Orthorhombic Pd3Pt2Ag3 from first principles

Pd3Pt2Ag3 was modelled from Pt5Ag3 (Amm2) by replacing 60% of the Pt by Pd in an ordered pattern.

Method
We optimised the atoms and lattice with plane-wave r2SCAN in our DFT code, keeping the symmetry. We then ran the hybrid HSE06 (our DFT code) on the result. For comparison we relaxed it with PBEsol (our DFT code) and the machine-learned potential PET-OMAD-S.

Computing times, on virtual CPUs of a shared Intel Xeon server
Method | k-points | One run
r2SCAN (our DFT code) | 15×8×8 | 5.9 min on 6 CPUs
r2SCAN (VASP) | 15×8×8 | not given
PBEsol (our DFT code) | 15×8×8 | 3.2 min on 4 CPUs
rMS-RPBEl (VASP) | 15×8×8 | not given
HSE06 (our DFT code) | 12×7×7 | 4.2 min on 16 CPUs
HISS (our DFT code) | 12×7×7 | 3.6 min on 16 CPUs
PET-OMAD-S | n/a | under 1 s on 1 CPU
One run is the wall time to compute the 8-atom cell from scratch, at fixed geometry with those k-points, plus any analysis of its bands, orbitals and charges, which differs between methods.

HSE06 tends to make a metal's bands too wide and its moments too large, so a GGA is often nearer to measurement. The density of states is a broadened average over interpolated bands, and can be 20% or more from the value at the Fermi level itself.

Properties
Property | r2SCAN | HSE06 | PBEsol | PET-OMAD-S
Formation energy (eV/atom) | −0.066 | n/a | −0.041 | −0.030
Volume per atom (Å³) | 15.75 | n/a | 15.33 | 15.33
Bulk modulus (GPa) | n/a | n/a | n/a | 172
Density of states within 0.4 eV of E_F (states/eV per atom) | 0.76 | 0.53 | 0.82 | n/a

It has no band gap in r2SCAN, and the states at the Fermi level are mainly Pd d and Pt d. It has none in HSE06 or HISS either.

Stability
At 0 K, PET-OMAD-S finds no imaginary vibration in a supercell of 32 atoms. Its r2SCAN energy of mixing from Pt5Ag3 and Pd5Ag3 in the Amm2 structure is −17 meV/atom.

Structure
data_Pd3Pt2Ag3
_symmetry_space_group_name_H-M 'Amm2'
_symmetry_Int_Tables_number 38
_cell_length_a 2.786
_cell_length_b 15.896
_cell_length_c 5.688
_cell_angle_alpha 90
_cell_angle_beta 90
_cell_angle_gamma 90
loop_
_atom_site_label
_atom_site_fract_x
_atom_site_fract_y
_atom_site_fract_z
Ag1 0 0 0.475
Ag2 0.5 0.376 0.2281
Pd1 0 0 0.9933
Pd2 0 0.2483 0.4724
Pt1 0.5 0.1297 0.2206